Computed properties of Ba2PbSrO4 (P4/mmm)

Ba2PbSrO4 was modelled from Ba3SrO4 (Pm-3m) by replacing 33.3% of the Ba by Pb in an ordered pattern.

r2SCAN: meta-GGA DFT (our DFT code), gave the structure
G0W0@HSE06: many-body GW (VASP), at the r2SCAN geometry
PBEsol: plane-wave DFT (our DFT code), relaxed for itself

Computing times, on virtual CPUs of a shared AMD EPYC server
Method | k-points | One run
r2SCAN (our DFT code) | 5×5×5 | 27 s on 1 CPU
r2SCAN (VASP) | 5×5×5 | not given
PBEsol (our DFT code) | 5×5×5 | 21 s on 1 CPU
TM (VASP) | 5×5×5 | not given
r2SCAN+rVV10 (VASP) | 5×5×5 | not given
HSE06 (our DFT code) | 3×3×3 | 38 s on 1 CPU
HSE03 (our DFT code) | 3×3×3 | 38 s on 1 CPU
G0W0@HSE06 (VASP) | 2×2×2 | not given
evGW0@r2SCAN (VASP) | 2×2×2 | not given
One run is the wall time to compute the 8-atom cell from scratch, at fixed geometry with those k-points, plus any analysis of its bands, orbitals and charges, which differs between methods. Semilocal runs correct the energies, forces and stresses of HSE06 (our DFT code) and HSE03 (our DFT code) for a coarse k-mesh, and a single run's time leaves them out.

A machine-learned potential finds that this structure, once disturbed, distorts and gains at least 51 meV per atom. The G0W0@HSE06 gap is rough, as its basis and k-mesh aren't fully converged. Spin-orbit coupling is left out of the properties listed below, though the crystal holds Pb.

Band gap (eV): r2SCAN gives 2.08, G0W0@HSE06 gives 2.52, PBEsol gives 1.73
Formation energy (eV/atom): r2SCAN gives −2.376, PBEsol gives −2.246
Volume per atom (Å³): r2SCAN gives 19.39, PBEsol gives 18.90
Bulk modulus (GPa): PBEsol gives 86

In r2SCAN the gap is direct; the valence edge is mainly O p and Pb s; the conduction edge is mainly Pb p. The self-consistent evGW0@r2SCAN in the program VASP gives a band gap of 2.17 eV.

At 0 K, r2SCAN finds it unstable, with imaginary vibration at the zone centre (down to 267i cm⁻¹).

{"space_group": "P4/mmm (No. 123)", "abc_angstrom": [5.378, 5.378, 5.364], "angles": [90, 90, 90], "sites": [["O", "1d", 0.5, 0.5, 0.5], ["O", "1b", 0, 0, 0.5], ["O", "2f", 0, 0.5, 0], ["Sr", "1a", 0, 0, 0], ["Pb", "1c", 0.5, 0.5, 0], ["Ba", "2e", 0, 0.5, 0.5]]}